Ba2HgB2O6 (R-3m)

The starting structure is that of Ba2MgB2O6 (R-3m), with Mg replaced by Hg.

PBEsol: plane-wave DFT (Quantum ESPRESSO), gave the structure
HSE06@PBE: hybrid DFT (GPAW), at the PBEsol geometry
MACE-MPA-0: machine-learned potential, relaxed for itself

Computing times, on virtual CPUs of a shared server
Method | k-points | One run
PBEsol (Quantum ESPRESSO) | 6×6×6 | 2.4 min on 4 CPUs
HSE06@PBE (GPAW) | 3×3×3 | not given
MACE-MPA-0 | n/a | under 1 s on 1 CPU
One run is the wall time to compute the 11-atom cell from scratch, at fixed geometry with those k-points, plus any analysis of its bands, orbitals and charges, which differs between methods.

A machine-learned potential finds that this structure, once disturbed, distorts and gains at least 61 meV per atom. Spin-orbit coupling is left out of the properties listed below, though the crystal holds Hg.

The crystal is trigonal, R-3m (No. 166, hexagonal axes), with a = 5.447 Å, c = 17.864 Å. Its sites are B 6c (0, 0, 0.4199); O 18h (0.1860, 0.3720, 0.0885); Ba 6c (0, 0, 0.2170); Hg 3a (0, 0, 0). Hg has 6 O at 2.36 Å.

At 0 K, MACE-MPA-0 finds it unstable against strain.

Property | PBEsol | HSE06@PBE | MACE-MPA-0
Band gap (eV) | 1.57 | 3.35 | n/a
Formation energy (eV/atom) | −2.322 | n/a | −2.378
Volume per atom (Å³) | 13.91 | n/a | 14.72

In PBEsol the gap is nearly direct; the valence edge is mainly O p. mBJ in the program VASP has no result, as it failed a test of convergence.